Orthorhombic Ga2AsCl from first principles

Ga2AsCl was derived from In2NCl (Pmn21; itself made from InS by substitution) by replacing In by Ga, then replacing N by As.

Method
The geometry is from rev-vdW-DF2 (VASP, 520 eV cutoff) under symmetry constraints. Single-point runs followed with r2SCAN (GPAW).

Computing times, on virtual CPUs of a shared server
Method | k-points | One run
rev-vdW-DF2 (VASP) | 10×3×7 | not given
r2SCAN (GPAW) | 10×3×7 | 9.7 min on 4 CPUs
One run is the wall time to compute the 8-atom cell from scratch, at fixed geometry with those k-points, plus any analysis of its bands, orbitals and charges, which differs between methods.

An atom moved by 1.7 Å as the cell relaxed, so its bonds may not be those that it was built with. The cell's proportions changed by 57% as it relaxed.

Structure
Orthorhombic, Pmn21 (No. 31), with a = 4.022 Å, b = 8.578 Å, c = 5.115 Å
As 2a (0, 0.159, 0.151)
Cl 2a (0, 0.487, 0.619)
Ga 2a (0, 0.903, 0.928), 2a (0, 0.694, 0.302)

Properties
Property | Method and value
Band gap (eV) | rev-vdW-DF2 gives 0.24, r2SCAN gives 0.37
Formation energy (eV/atom) | rev-vdW-DF2 gives −0.457
Volume per atom (Å³) | rev-vdW-DF2 gives 22.06

Local-orbital LDA in the program SIESTA disagrees on the volume per atom, giving 20.39 Å³.